Relaxed structures: BiSbSeTe2

Sheets with different numbers of (001) layers were taken from layered BiSbSeTe2, stacked as in the bulk. Indices refer to the conventional cell of the ordered crystal (P2/m). On the hexagonal axes of the simpler crystal in which Sb and Bi aren't told apart, (001) is of the type {0001}. Each sheet stands free in vacuum, and its atoms and in-plane lattice relaxed.

BiSbSeTe2 (P2/m), relaxed in optB88-vdW (SIESTA):
{"group": "P2/m", "cell": {"a": 7.531, "b": 4.342, "c": 10.513, "beta": 103.74}, "sites": [["Bi", "2n", 0.392, 0.5, 0.6816], ["Sb", "2m", 0.1051, 0, 0.319], ["Se", "1f", 0, 0.5, 0.5], ["Se", "1g", 0.5, 0, 0.5], ["Te", "2m", 0.2781, 0, 0.8572], ["Te", "2n", 0.2104, 0.5, 0.1476]]}

A sheet of BiSbSeTe2 (P2/m), 1 layer, relaxed in PBE+D3(BJ) (VASP):
10
Lattice="7.3187 0 0 0 4.2153 0 0 0 20.1873" pbc="T T F"
Te 4.954 0 6.484
Te 1.148 2.108 6.535
Sb 7.303 0 8.293
Bi 3.665 2.108 8.258
Se 2.439 0 10.094
Se 6.098 2.108 10.094
Sb 4.894 0 11.894
Bi 1.212 2.108 11.929
Te 7.242 0 13.704
Te 3.73 2.108 13.652

A sheet of BiSbSeTe2 (P2/m), 1 layer, relaxed in optB88-vdW (SIESTA):
10
Lattice="7.4699 0 0 0 4.3063 0 0 0 20.1873" pbc="T T F"
Te 5.037 0 6.427
Te 1.189 2.153 6.465
Sb 7.455 0 8.231
Bi 3.74 2.153 8.222
Se 2.489 0 10.094
Se 6.224 2.153 10.094
Sb 4.994 0 11.956
Bi 1.238 2.153 11.965
Te 3.789 2.153 13.722
Te 7.412 0 13.76

A sheet of BiSbSeTe2 (P2/m), 2 layers, relaxed in PBE+D3(BJ) (VASP):
20
Lattice="7.3369 0 0 0 4.2262 0 0 0 30.038" pbc="T T F"
Te 4.974 0 6.467
Te 1.155 2.113 6.52
Bi 3.682 2.113 8.234
Sb 7.327 0 8.271
Se 2.453 0 10.068
Se 6.114 2.113 10.064
Sb 4.908 0 11.854
Bi 1.215 2.113 11.89
Te 3.732 2.113 13.606
Te 7.273 0 13.678
Te 2.507 0 16.36
Te 6.048 2.113 16.432
Bi 1.228 2.113 18.148
Sb 4.872 0 18.184
Se 7.327 0 19.97
Se 3.666 2.113 19.974
Sb 2.453 0 21.767
Bi 6.098 2.113 21.803
Te 1.288 2.113 23.517
Te 4.806 0 23.571

A sheet of BiSbSeTe2 (P2/m), 2 layers, relaxed in optB88-vdW (SIESTA):
20
Lattice="7.5039 0 0 0 4.3266 0 0 0 30.038" pbc="T T F"
Te 5.068 0 6.266
Te 1.199 2.163 6.303
Bi 3.766 2.163 8.048
Sb 7.496 0 8.06
Se 2.51 0 9.916
Se 6.255 2.163 9.915
Sb 5.019 0 11.767
Bi 1.245 2.163 11.77
Te 3.8 2.163 13.524
Te 7.458 0 13.573
Te 2.544 0 16.465
Te 6.203 2.163 16.514
Sb 4.984 0 18.271
Bi 1.253 2.163 18.268
Se 7.493 0 20.122
Se 3.748 2.163 20.123
Sb 2.506 0 21.978
Bi 6.237 2.163 21.99
Te 1.3 2.163 23.735
Te 4.935 0 23.772
